Relaxed structures: FeCN2

In FeCN2, every Fe atom was replaced by Mn, Co or Ni. Each began in the structure of FeCN2, and the atoms and the lattice relaxed within its symmetry.

FeCN2 (P-6m2), spin-polarized, relaxed in AM05 (VASP):
{"group": "P-6m2", "cell": {"a": 3.052, "c": 9.649}, "sites": [["C", "1a", 0, 0, 0], ["C", "1d", "1/3", "2/3", 0.5], ["Fe", "2i", "2/3", "1/3", 0.2514], ["N", "2g", 0, 0, 0.1279], ["N", "2h", "1/3", "2/3", 0.3717]]}

FeCN2 (P-6m2), spin-polarized, relaxed in optPBE-vdW (VASP):
{"group": "P-6m2", "cell": {"a": 3.146, "c": 9.685}, "sites": [["C", "1b", 0, 0, 0.5], ["C", "1c", "1/3", "2/3", 0], ["Fe", "2i", "2/3", "1/3", 0.2489], ["N", "2g", 0, 0, 0.3724], ["N", "2h", "1/3", "2/3", 0.1279]]}

FeCN2 (P-6m2), spin-polarized, relaxed in r2SCAN (our DFT code):
{"group": "P-6m2", "cell": {"a": 3.146, "c": 9.576}, "sites": [["C", "1b", 0, 0, 0.5], ["C", "1e", "2/3", "1/3", 0], ["Fe", "2h", "1/3", "2/3", 0.2492], ["N", "2g", 0, 0, 0.3719], ["N", "2i", "2/3", "1/3", 0.1282]]}

MnCN2 (P-6m2), spin-polarized, relaxed in AM05 (VASP):
{"group": "P-6m2", "cell": {"a": 3.281, "c": 9.52}, "sites": [["C", "1b", 0, 0, 0.5], ["C", "1c", "1/3", "2/3", 0], ["Mn", "2i", "2/3", "1/3", 0.2485], ["N", "2g", 0, 0, 0.3702], ["N", "2h", "1/3", "2/3", 0.1302]]}

MnCN2 (P-6m2), spin-polarized, relaxed in optPBE-vdW (VASP):
{"group": "P-6m2", "cell": {"a": 3.336, "c": 9.605}, "sites": [["C", "1b", 0, 0, 0.5], ["C", "1c", "1/3", "2/3", 0], ["Mn", "2i", "2/3", "1/3", 0.2488], ["N", "2g", 0, 0, 0.3711], ["N", "2h", "1/3", "2/3", 0.1292]]}

MnCN2 (P-6m2), spin-polarized, relaxed in r2SCAN (our DFT code):
{"group": "P-6m2", "cell": {"a": 3.33, "c": 9.535}, "sites": [["C", "1b", 0, 0, 0.5], ["C", "1c", "1/3", "2/3", 0], ["Mn", "2i", "2/3", "1/3", 0.2493], ["N", "2g", 0, 0, 0.3713], ["N", "2h", "1/3", "2/3", 0.1289]]}

CoCN2 (P63/mmc), relaxed in AM05 (VASP):
{"group": "P6_3/mmc", "cell": {"a": 2.935, "c": 9.16}, "sites": [["C", "2d", "1/3", "2/3", 0.75], ["Co", "2a", 0, 0, 0], ["N", "4f", "1/3", "2/3", 0.6144]]}

CoCN2 (P63/mmc), relaxed in optPBE-vdW (VASP):
{"group": "P6_3/mmc", "cell": {"a": 3.017, "c": 9.237}, "sites": [["C", "2d", "1/3", "2/3", 0.75], ["Co", "2a", 0, 0, 0], ["N", "4f", "1/3", "2/3", 0.6155]]}

NiCN2 (P-6m2), spin-polarized, relaxed in PBEsol (our DFT code):
{"group": "P-6m2", "cell": {"a": 3.052, "c": 9.184}, "sites": [["C", "1b", 0, 0, 0.5], ["C", "1c", "1/3", "2/3", 0], ["N", "2g", 0, 0, 0.3655], ["N", "2h", "1/3", "2/3", 0.135], ["Ni", "2i", "2/3", "1/3", 0.248]]}

NiCN2 (started in P-6m2), spin-polarized, relaxed in AM05 (VASP):
{"group": "P6_3/mmc", "cell": {"a": 3.023, "c": 9.128}, "sites": [["C", "2c", "1/3", "2/3", 0.25], ["N", "4f", "1/3", "2/3", 0.1139], ["Ni", "2a", 0, 0, 0]]}

NiCN2 (P-6m2), spin-polarized, relaxed in optPBE-vdW (VASP):
{"group": "P-6m2", "cell": {"a": 3.146, "c": 9.318}, "sites": [["C", "1b", 0, 0, 0.5], ["C", "1e", "2/3", "1/3", 0], ["N", "2g", 0, 0, 0.3673], ["N", "2i", "2/3", "1/3", 0.133], ["Ni", "2h", "1/3", "2/3", 0.2484]]}

NiCN2 (P-6m2), spin-polarized, relaxed in r2SCAN (our DFT code):
{"group": "P-6m2", "cell": {"a": 3.137, "c": 9.258}, "sites": [["C", "1b", 0, 0, 0.5], ["C", "1c", "1/3", "2/3", 0], ["N", "2g", 0, 0, 0.3677], ["N", "2h", "1/3", "2/3", 0.1325], ["Ni", "2i", "2/3", "1/3", 0.2492]]}

MnCN2 (P-6m2), held on the lattice of FeCN2, spin-polarized, relaxed in AM05 (VASP):
{"group": "P-6m2", "cell": {"a": 3.052, "c": 9.649}, "sites": [["C", "1b", 0, 0, 0.5], ["C", "1c", "1/3", "2/3", 0], ["Mn", "2i", "2/3", "1/3", 0.2483], ["N", "2g", 0, 0, 0.3714], ["N", "2h", "1/3", "2/3", 0.1288]]}

MnCN2 (P-6m2), held on the lattice of FeCN2, spin-polarized, relaxed in optPBE-vdW (VASP):
{"group": "P-6m2", "cell": {"a": 3.146, "c": 9.686}, "sites": [["C", "1b", 0, 0, 0.5], ["C", "1c", "1/3", "2/3", 0], ["Mn", "2i", "2/3", "1/3", 0.2481], ["N", "2g", 0, 0, 0.3727], ["N", "2h", "1/3", "2/3", 0.1279]]}

MnCN2 (P-6m2), held on the lattice of FeCN2, spin-polarized, relaxed in r2SCAN (our DFT code):
{"group": "P-6m2", "cell": {"a": 3.146, "c": 9.574}, "sites": [["C", "1b", 0, 0, 0.5], ["C", "1c", "1/3", "2/3", 0], ["Mn", "2i", "2/3", "1/3", 0.2487], ["N", "2g", 0, 0, 0.3725], ["N", "2h", "1/3", "2/3", 0.1278]]}
